Crystal record: SrAgPd2Ga (I-4m2)

SrAgPd2Ga was derived from SrMgPd2Ga (I-4m2) by replacing Mg by Ag.

Our DFT code relaxed the cell in r2SCAN, with our DFT code's soft PAW datasets, plane waves to 500 eV, Gaussian smearing of 0.1 eV. A copy was also relaxed with the hybrid HSE06 (our DFT code).

Computing times, on virtual CPUs of a shared AMD EPYC server
Method | k-points | One run
r2SCAN (our DFT code) | 9×9×9 | 76 s on 1 CPU
r2SCAN+rVV10 (VASP) | 9×9×9 | not given
HSE06 (our DFT code) | 7×7×7 | 56 s on 4 CPUs
One run is the wall time to compute the 5-atom cell from scratch, at fixed geometry with those k-points, plus any analysis of its bands, orbitals and charges, which differs between methods.

The plasma energy is the unscreened one, from the bands' slopes on the Fermi surface, which was sampled on a fine grid of its own, and not on the k-mesh. It is not the plasmon's energy, which is shifted by transitions between bands. Among metals that have been measured, Drude fits to optical data mostly come within 10% of such values for simple and noble metals. They are up to about 40% lower for transition metals and their compounds, and lower still for strongly correlated ones. The mean over directions is a root mean square, and can be far from the value in any one direction: here the values in the basal plane and along c differ by a factor of up to 2.0. The resistivity is only the part that phonons cause in a perfect, ordered crystal, by the Boltzmann equation with harmonic phonons and no thermal expansion. In tests, half of 74 compounds measured 1.1 to 2 times r2SCAN's value, or 1.2 to 2.1 times PBEsol's, in part from their defects. A quarter measured more, carbides often several times as much, and a few about a third less than was computed. The mean over directions is the inverse of the mean conductivity, and is near a polycrystal's value. HSE06 tends to make a metal's bands too wide and its moments too large, so a GGA is often nearer to measurement.

data_SrAgPd2Ga
_symmetry_space_group_name_H-M 'I-4m2'
_symmetry_Int_Tables_number 119
_cell_length_a 4.315
_cell_length_b 4.315
_cell_length_c 11.286
_cell_angle_alpha 90
_cell_angle_beta 90
_cell_angle_gamma 90
loop_
_atom_site_label
_atom_site_fract_x
_atom_site_fract_y
_atom_site_fract_z
Ag1 0 0.5 0.25
Ga1 0.5 0 0.25
Sr1 0 0 0
Pd1 0 0 0.3831

Formation energy (eV/atom): r2SCAN gives −0.467, HSE06 gives −0.531
Volume per atom (Å³): r2SCAN gives 21.01, HSE06 gives 21.31
Resistivity from phonons at 300 K (mean over directions), in μΩ cm: r2SCAN gives 28.7
Drude plasma energy (mean over directions), in eV: r2SCAN gives 4.05

It has no band gap in r2SCAN. It has none in HSE06 either.

At 0 K, r2SCAN finds no imaginary vibration in a supercell of 135 atoms.